Relaxed structures: Mo2Ag2Cu

Shear strain was applied to Mo2Ag2Cu between [100] and [001]. The strain is the decrease of the right angle between them, in hundredths of a radian. Only the atoms relaxed in the strained cells.

Mo2Ag2Cu (I4mm), +2.25% shear strain between [100] and [001], relaxed in PBE:
{"group": "Cm", "cell": {"a": 21.542, "b": 2.697, "c": 2.697, "beta": 95.9}, "sites": [["Ag", "2a", 0.1968, 0, 0.196], ["Ag", "2a", 0.408, 0, 0.4054], ["Cu", "2a", 0.002, 0, 0.0075], ["Mo", "2a", 0.0902, 0.5, 0.5894], ["Mo", "2a", 0.303, 0.5, 0.8017]]}

Mo2Ag2Cu (I4mm), +4.5% shear strain between [100] and [001], relaxed in PBE:
{"group": "Cm", "cell": {"a": 21.486, "b": 2.697, "c": 2.698, "beta": 94.63}, "sites": [["Ag", "2a", 0.1968, 0, 0.1952], ["Ag", "2a", 0.408, 0, 0.4025], ["Cu", "2a", 0.0021, 0, 0.0134], ["Mo", "2a", 0.0902, 0.5, 0.5887], ["Mo", "2a", 0.303, 0.5, 0.8002]]}

Mo2Ag2Cu (I4mm), +6.75% shear strain between [100] and [001], relaxed in PBE:
{"group": "Cm", "cell": {"a": 21.432, "b": 2.697, "c": 2.699, "beta": 93.35}, "sites": [["Ag", "2a", 0.0921, 0.5, 0.6014], ["Ag", "2a", 0.3032, 0.5, 0.8055], ["Cu", "2a", 0.4977, 0.5, 0.9798], ["Mo", "2a", 0.1971, 0, 0.2017], ["Mo", "2a", 0.4098, 0, 0.4116]]}
